Relaxed structures: SnGe

In SnGe, every Sn atom was replaced by Si or Pb. Each began in the structure of SnGe, and the atoms and the lattice relaxed within its symmetry.

SiGe (P3m1), relaxed in PBE (VASP):
{"group": "P3m1", "cell": {"a": 3.952, "c": 12.959}, "sites": [["Ge", "1a", 0, 0, 0.5888], ["Ge", "1b", "1/3", "2/3", 0.6563], ["Ge", "1b", "1/3", "2/3", 0.849], ["Ge", "1c", "2/3", "1/3", 0.1556], ["Si", "1a", 0, 0, 0.0928], ["Si", "1a", 0, 0, 0.4021], ["Si", "1a", 0, 0, 0.9111], ["Si", "1c", "2/3", "1/3", 0.3443]]}

PbGe (P3m1), unstable to distortion according to a learned potential, relaxed in PBE (VASP):
{"group": "P3m1", "cell": {"a": 4.484, "c": 15.253}, "sites": [["Ge", "1a", 0, 0, 0.6171], ["Ge", "1b", "1/3", "2/3", 0.6584], ["Ge", "1b", "1/3", "2/3", 0.8253], ["Ge", "1c", "2/3", "1/3", 0.1524], ["Pb", "1a", 0, 0, 0.0884], ["Pb", "1a", 0, 0, 0.4353], ["Pb", "1a", 0, 0, 0.8883], ["Pb", "1c", "2/3", "1/3", 0.3348]]}

PbGe (P3m1), held on the lattice of SnGe, relaxed in PBE (VASP):
{"group": "P3m1", "cell": {"a": 4.383, "c": 14.48}, "sites": [["Ge", "1a", 0, 0, 0.6201], ["Ge", "1b", "1/3", "2/3", 0.6551], ["Ge", "1b", "1/3", "2/3", 0.8261], ["Ge", "1c", "2/3", "1/3", 0.1513], ["Pb", "1a", 0, 0, 0.0889], ["Pb", "1a", 0, 0, 0.4352], ["Pb", "1a", 0, 0, 0.8873], ["Pb", "1c", "2/3", "1/3", 0.336]]}
